Relaxed structures: AlAs

In AlAs, one Al atom in 36 was replaced by V, Nb or Re. All runs used one cell of 72 atoms, in which the atoms and the lattice relaxed.

AlAs (P63/mmc), relaxed in rev-vdW-DF2 (CP2K):
{"group": "P6_3/mmc", "cell": {"a": 3.782, "c": 6.064}, "sites": [["Al", "2a", 0, 0, 0], ["As", "2c", "1/3", "2/3", 0.25]]}

V substituting for Al in AlAs (P63/mmc), 1 in 36, spin-polarized, relaxed in r2SCAN (our DFT code):
{"group": "P-3m1", "cell": {"a": 11.281, "c": 11.791}, "sites": [["Al", "1b", 0, 0, 0.5], ["Al", "2c", 0, 0, 0.2472], ["Al", "2d", "1/3", "2/3", 0.0005], ["Al", "2d", "1/3", "2/3", 0.2506], ["Al", "2d", "1/3", "2/3", 0.5009], ["Al", "2d", "1/3", "2/3", 0.7498], ["Al", "6g", 0, 0.3337, 0], ["Al", "6h", 0, 0.334, 0.5], ["Al", "12j", 0.0011, 0.3334, 0.2494], ["As", "6i", 0.1104, 0.2209, 0.6266], ["As", "6i", 0.1105, 0.5553, 0.6257], ["As", "6i", 0.1113, 0.5557, 0.1257], ["As", "6i", 0.1118, 0.2237, 0.1235], ["As", "6i", 0.222, 0.4441, 0.3766], ["As", "6i", 0.2223, 0.4447, 0.8753], ["V", "1a", 0, 0, 0]]}

V substituting for Al in AlAs (P63/mmc), 1 in 36, spin-polarized, relaxed in PBEsol (our DFT code):
{"group": "P-3m1", "cell": {"a": 11.204, "c": 11.893}, "sites": [["Al", "1b", 0, 0, 0.5], ["Al", "2c", 0, 0, 0.2466], ["Al", "2d", "1/3", "2/3", 0.0013], ["Al", "2d", "1/3", "2/3", 0.2518], ["Al", "2d", "1/3", "2/3", 0.5004], ["Al", "2d", "1/3", "2/3", 0.7492], ["Al", "6g", 0, 0.3359, 0], ["Al", "6h", 0, 0.3337, 0.5], ["Al", "12j", 0.0004, 0.3324, 0.2495], ["As", "6i", 0.11, 0.22, 0.627], ["As", "6i", 0.1107, 0.5553, 0.6252], ["As", "6i", 0.1107, 0.2214, 0.1203], ["As", "6i", 0.1115, 0.5558, 0.127], ["As", "6i", 0.2212, 0.4425, 0.3756], ["As", "6i", 0.2224, 0.4448, 0.8757], ["V", "1a", 0, 0, 0]]}

Nb substituting for Al in AlAs (P63/mmc), 1 in 36, relaxed in r2SCAN (our DFT code):
{"group": "P-3m1", "cell": {"a": 11.273, "c": 11.865}, "sites": [["Al", "1b", 0, 0, 0.5], ["Al", "2c", 0, 0, 0.2522], ["Al", "2d", "1/3", "2/3", 0.0011], ["Al", "2d", "1/3", "2/3", 0.2519], ["Al", "2d", "1/3", "2/3", 0.4992], ["Al", "2d", "1/3", "2/3", 0.7496], ["Al", "6g", 0, 0.337, 0], ["Al", "6h", 0, 0.3337, 0.5], ["Al", "12j", 0.0003, 0.3347, 0.7487], ["As", "6i", 0.1105, 0.221, 0.6269], ["As", "6i", 0.1115, 0.5558, 0.1275], ["As", "6i", 0.1117, 0.5559, 0.625], ["As", "6i", 0.1125, 0.225, 0.1247], ["As", "6i", 0.2214, 0.4428, 0.3765], ["As", "6i", 0.222, 0.4439, 0.8769], ["Nb", "1a", 0, 0, 0]]}

Nb substituting for Al in AlAs (P63/mmc), 1 in 36, relaxed in PBEsol (our DFT code):
{"group": "P-3m1", "cell": {"a": 11.216, "c": 11.922}, "sites": [["Al", "1b", 0, 0, 0.5], ["Al", "2c", 0, 0, 0.2504], ["Al", "2d", "1/3", "2/3", 0.0015], ["Al", "2d", "1/3", "2/3", 0.252], ["Al", "2d", "1/3", "2/3", 0.4995], ["Al", "2d", "1/3", "2/3", 0.7495], ["Al", "6g", 0, 0.3372, 0], ["Al", "6h", 0, 0.3336, 0.5], ["Al", "12j", 0.0003, 0.3343, 0.7488], ["As", "6i", 0.1102, 0.2205, 0.627], ["As", "6i", 0.1116, 0.5558, 0.6249], ["As", "6i", 0.1116, 0.5558, 0.1276], ["As", "6i", 0.1123, 0.2246, 0.1242], ["As", "6i", 0.2213, 0.4427, 0.3764], ["As", "6i", 0.2219, 0.4438, 0.8767], ["Nb", "1a", 0, 0, 0]]}

Re substituting for Al in AlAs (P63/mmc), 1 in 36, relaxed in r2SCAN (our DFT code):
{"group": "P-3m1", "cell": {"a": 11.303, "c": 11.739}, "sites": [["Al", "1b", 0, 0, 0.5], ["Al", "2c", 0, 0, 0.2409], ["Al", "2d", "1/3", "2/3", 0.0009], ["Al", "2d", "1/3", "2/3", 0.2536], ["Al", "2d", "1/3", "2/3", 0.5006], ["Al", "2d", "1/3", "2/3", 0.7482], ["Al", "6g", 0, 0.3399, 0], ["Al", "6h", 0, 0.3337, 0.5], ["Al", "12j", 0, 0.3317, 0.7509], ["As", "6i", 0.109, 0.218, 0.6296], ["As", "6i", 0.1107, 0.5553, 0.6244], ["As", "6i", 0.1122, 0.2244, 0.1144], ["As", "6i", 0.1123, 0.5561, 0.1287], ["As", "6i", 0.2205, 0.441, 0.3759], ["As", "6i", 0.2232, 0.4463, 0.8746], ["Re", "1a", 0, 0, 0]]}

Re substituting for Al in AlAs (P63/mmc), 1 in 36, relaxed in PBEsol (our DFT code):
{"group": "P-3m1", "cell": {"a": 11.257, "c": 11.791}, "sites": [["Al", "1b", 0, 0, 0.5], ["Al", "2c", 0, 0, 0.2398], ["Al", "2d", "1/3", "2/3", 0.0016], ["Al", "2d", "1/3", "2/3", 0.2545], ["Al", "2d", "1/3", "2/3", 0.501], ["Al", "2d", "1/3", "2/3", 0.7478], ["Al", "6g", 0, 0.3416, 0], ["Al", "6h", 0, 0.3332, 0.5], ["Al", "12j", 0, 0.3312, 0.2491], ["As", "6i", 0.1087, 0.2174, 0.6297], ["As", "6i", 0.1103, 0.5551, 0.6244], ["As", "6i", 0.1121, 0.2241, 0.1129], ["As", "6i", 0.1127, 0.5563, 0.1294], ["As", "6i", 0.2203, 0.4405, 0.3758], ["As", "6i", 0.2231, 0.4463, 0.8747], ["Re", "1a", 0, 0, 0]]}

Re substituting for Al in AlAs (P63/mmc), 1 in 36, relaxed in HSE06 (our DFT code):
{"group": "P-3m1", "cell": {"a": 11.282, "c": 11.734}, "sites": [["Al", "1b", 0, 0, 0.5], ["Al", "2c", 0, 0, 0.2404], ["Al", "2d", "1/3", "2/3", 0.0011], ["Al", "2d", "1/3", "2/3", 0.2543], ["Al", "2d", "1/3", "2/3", 0.5014], ["Al", "2d", "1/3", "2/3", 0.7485], ["Al", "6g", 0, 0.3408, 0], ["Al", "6h", 0, 0.3342, 0.5], ["Al", "12j", 0.0004, 0.3313, 0.2487], ["As", "6i", 0.1088, 0.2175, 0.6302], ["As", "6i", 0.1104, 0.5552, 0.6245], ["As", "6i", 0.1124, 0.2248, 0.1124], ["As", "6i", 0.1124, 0.5562, 0.1296], ["As", "6i", 0.2204, 0.4408, 0.3764], ["As", "6i", 0.2234, 0.4467, 0.8745], ["Re", "1a", 0, 0, 0]]}

Re substituting for Al in AlAs (P63/mmc), 1 in 36, relaxed in rev-vdW-DF2 (CP2K):
{"group": "P-3m1", "cell": {"a": 11.412, "c": 11.964}, "sites": [["Al", "1b", 0, 0, 0.5], ["Al", "2c", 0, 0, 0.2396], ["Al", "2d", "1/3", "2/3", 0.002], ["Al", "2d", "1/3", "2/3", 0.2546], ["Al", "2d", "1/3", "2/3", 0.5008], ["Al", "2d", "1/3", "2/3", 0.748], ["Al", "6g", 0, 0.3413, 0], ["Al", "6h", 0, 0.3336, 0.5], ["Al", "12j", 0.0003, 0.3316, 0.7507], ["As", "6i", 0.1087, 0.2173, 0.6305], ["As", "6i", 0.1107, 0.5553, 0.6242], ["As", "6i", 0.1121, 0.2242, 0.1126], ["As", "6i", 0.1124, 0.5562, 0.1294], ["As", "6i", 0.2201, 0.4402, 0.3757], ["As", "6i", 0.2232, 0.4464, 0.875], ["Re", "1a", 0, 0, 0]]}
